Ta2MoAs6 (C222)

This crystal was derived from Nb2MoGe6 (C222) by replacing Ge by As, then replacing Nb by Ta.

Method
Structure relaxed by r2SCAN in the program VASP. Relaxed separately: PBEsol (Quantum ESPRESSO), the machine-learned potential PET-OMAD-S and mBEEF (VASP).

Computing times, on virtual CPUs of a shared Intel Xeon server
Method | k-points | One run
r2SCAN (VASP) | 7×7×4 | not given
r2SCAN (GPAW) | 7×7×4 | 2.1 min on 8 CPUs
PBEsol (Quantum ESPRESSO) | 7×7×4 | not given
r2SCAN+rVV10 (VASP) | 7×7×4 | not given
mBEEF (VASP) | 7×7×4 | not given
PET-OMAD-S | n/a | under 1 s on 1 CPU
One run is the wall time to compute the 9-atom cell from scratch, at fixed geometry with those k-points, plus any analysis of its bands, orbitals and charges, which differs between methods.

mBEEF is a meta-GGA that was fitted to molecules, solids and adsorption together. The density of states is a broadened average over interpolated bands, and can be 20% or more from the value at the Fermi level itself.

Structure
The crystal is orthorhombic, C222 (No. 21), with a = 4.793 Å, b = 8.281 Å, c = 7.888 Å. Its sites are As 4g (0, 0.342, 0), 8l (0.237, 0.081, 0.318); Ta 4k (1/4, 1/4, 0.727); Mo 2a (0, 0, 0).

Stability
At 0 K, PET-OMAD-S finds almost no stiffness against one strain.

Properties
Method | Formation energy (eV/atom) | Volume per atom (Å³) | Density of states at E_F (states/eV per atom)
r2SCAN | −0.027 | 17.39 | 0.43
PBEsol | −0.106 | 16.59 | 0.45
PET-OMAD-S | −0.109 | 16.18 | n/a
mBEEF | −0.076 | 16.43 | 0.41

It has no band gap in r2SCAN, and the states at the Fermi level are mainly Ta d, Mo d and As p.